Relaxed structures: NaLiTaNbO6

In NaLiTaNbO6, one Li atom in 4 was replaced by Co, Ni or Pb. All runs used one cell of 40 atoms, in which the atoms and the lattice relaxed.

Co substituting for Li in NaLiTaNbO6 (R3), 1 in 4, spin-polarized, relaxed in PBE:
{"group": "R3", "cell": {"a": 10.765, "c": 13.975}, "sites": [["Co", "3a", 0, 0, 0.2016], ["Li", "9b", 0.167, 0.8324, 0.5497], ["Na", "3a", 0, 0, 0.74], ["Na", "9b", 0.168, 0.8305, 0.0705], ["Nb", "3a", 0, 0, 0.5041], ["Nb", "9b", 0.1664, 0.3339, 0.8372], ["O", "9b", 0.0007, 0.8056, 0.2656], ["O", "9b", 0.0303, 0.8627, 0.9305], ["O", "9b", 0.0312, 0.3621, 0.9339], ["O", "9b", 0.0448, 0.6683, 0.434], ["O", "9b", 0.0496, 0.172, 0.4366], ["O", "9b", 0.1244, 0.4517, 0.4361], ["O", "9b", 0.1633, 0.0381, 0.0983], ["O", "9b", 0.1658, 0.1345, 0.6002], ["Ta", "3a", 0, 0, 0.9986], ["Ta", "9b", 0.1656, 0.3339, 0.3345]]}

Ni substituting for Li in NaLiTaNbO6 (R3), 1 in 4, spin-polarized, relaxed in PBE:
{"group": "R3", "cell": {"a": 10.776, "c": 13.96}, "sites": [["Li", "9b", 0.003, 0.5009, 0.216], ["Na", "3a", 0, 0, 0.7375], ["Na", "9b", 0.1675, 0.8324, 0.0717], ["Nb", "3a", 0, 0, 0.5031], ["Nb", "9b", 0.0025, 0.5009, 0.5039], ["Ni", "3a", 0, 0, 0.2058], ["O", "9b", 0.0004, 0.8067, 0.2653], ["O", "9b", 0.0315, 0.8637, 0.9315], ["O", "9b", 0.0315, 0.3632, 0.9326], ["O", "9b", 0.0461, 0.6702, 0.4342], ["O", "9b", 0.0483, 0.1718, 0.4362], ["O", "9b", 0.1238, 0.4521, 0.4345], ["O", "9b", 0.1625, 0.041, 0.1005], ["O", "9b", 0.1659, 0.1351, 0.5995], ["Ta", "3a", 0, 0, 0], ["Ta", "9b", 0.1664, 0.3334, 0.3339]]}

Pb substituting for Li in NaLiTaNbO6 (R3), 1 in 4, relaxed in PBE:
{"group": "R3", "cell": {"a": 11.08, "c": 13.876}, "sites": [["Li", "9b", 0.0253, 0.5376, 0.2113], ["Na", "3a", 0, 0, 0.7515], ["Na", "9b", 0.0061, 0.5025, 0.7457], ["Nb", "3a", 0, 0, 0.5029], ["Nb", "9b", 0.0074, 0.5018, 0.5067], ["O", "9b", 0.0002, 0.2179, 0.7586], ["O", "9b", 0.0074, 0.2834, 0.2572], ["O", "9b", 0.0521, 0.1691, 0.429], ["O", "9b", 0.0588, 0.8917, 0.9296], ["O", "9b", 0.0606, 0.6762, 0.437], ["O", "9b", 0.1096, 0.6724, 0.9337], ["O", "9b", 0.1629, 0.1268, 0.5944], ["O", "9b", 0.1659, 0.0599, 0.0982], ["Pb", "3a", 0, 0, 0.2497], ["Ta", "3a", 0, 0, 0.0069], ["Ta", "9b", 0.1693, 0.8278, 0.3368]]}
